Trigonal AgLiCl2 from first principles

AgLiCl2 was built from AgCuCl2 (R-3m; itself made from AgCl by substitution) by replacing Cu by Li.

We optimised the atoms and lattice with plane-wave PBEsol in VASP, keeping the symmetry. For comparison we relaxed it with the machine-learned potential PET-MAD-S 1.6.

Computing times, on virtual CPUs of a shared server
Method | k-points | One run
PBEsol (VASP) | 9×9×9 | 42 s on 1 CPU
PET-MAD-S 1.6 | n/a | under 1 s on 1 CPU
One run is the wall time to compute the 4-atom cell from scratch, at fixed geometry with those k-points, plus any analysis of its bands, orbitals and charges, which differs between methods.

Property | PBEsol | PET-MAD-S 1.6
Band gap (eV) | 2.44 | n/a
Formation energy (eV/atom) | −1.126 | −1.356
Volume per atom (Å³) | 18.45 | 19.30
Bulk modulus (GPa) | n/a | 39
Harmonic-mean electron mass (m_e) | 0.372 | n/a
Harmonic-mean hole mass (m_e) | 0.97 | n/a
Highest TO phonon at Γ (cm⁻¹) | 275 | 276

In PBEsol the gap is indirect; the valence edge is mainly Ag d and Cl p; the conduction edge is mainly Ag s and Cl s.

At 0 K, PBEsol finds no imaginary vibration at the zone centre.

The crystal is trigonal (R-3m). Its primitive cell in fractional coordinates:
a, b, c = 3.72, 3.72, 6.52 Å; α, β, γ = 106.58°, 106.58°, 60°
Cl 0.7432 0.7432 0.2295
Cl 0.2568 0.2568 0.7705
Li 0 0 0
Ag 0.5 0.5 0.5

Li has 6 Cl at 2.57 Å; Ag has 6 Cl at 2.72 Å.